Relaxed structures: La3FeGaS7

In La3FeGaS7, the spins of the Fe atoms were started parallel, alternating in sign from one plane of Fe to the next, or absent. The atoms, the lattice and the sizes of the moments relaxed in each state.

La3FeGaS7 (P63), spins ferromagnetic, relaxed in PBEsol (VASP) (doubtful: the run may have ended in a false, metastable or unconverged electronic or spin state):
{"group": "P6_3", "cell": {"a": 9.739, "c": 6.237}, "sites": [["Fe", "2a", 0, 0, 0.3275], ["Ga", "2b", "1/3", "2/3", 0.3956], ["La", "6c", 0.1728, 0.7982, 0.974], ["S", "2b", "1/3", "2/3", 0.7546], ["S", "6c", 0.083, 0.5315, 0.2615], ["S", "6c", 0.0958, 0.8892, 0.5773]]}

La3FeGaS7 (started in P63), spins alternating (0001) planes, relaxed in PBEsol (VASP):
{"group": "P3", "cell": {"a": 10.055, "c": 5.905}, "sites": [["Fe", "1a", 0, 0, 0.2197], ["Fe", "1a", 0, 0, 0.7196], ["Ga", "1b", "1/3", "2/3", 0.0821], ["Ga", "1c", "2/3", "1/3", 0.582], ["La", "3d", 0.1431, 0.3715, 0.5], ["La", "3d", 0.3715, 0.2285, 0.9999], ["S", "1b", "1/3", "2/3", 0.7059], ["S", "1c", "2/3", "1/3", 0.2058], ["S", "3d", 0.0876, 0.2263, 0.9653], ["S", "3d", 0.0937, 0.5768, 0.2269], ["S", "3d", 0.2262, 0.1386, 0.4653], ["S", "3d", 0.517, 0.0937, 0.7268]]}

La3FeGaS7 (P63), no spin, relaxed in PBEsol (VASP):
{"group": "P6_3", "cell": {"a": 9.738, "c": 6.238}, "sites": [["Fe", "2a", 0, 0, 0.3274], ["Ga", "2b", "1/3", "2/3", 0.3956], ["La", "6c", 0.1733, 0.7987, 0.974], ["S", "2b", "1/3", "2/3", 0.7546], ["S", "6c", 0.083, 0.5318, 0.2616], ["S", "6c", 0.0961, 0.8895, 0.5773]]}
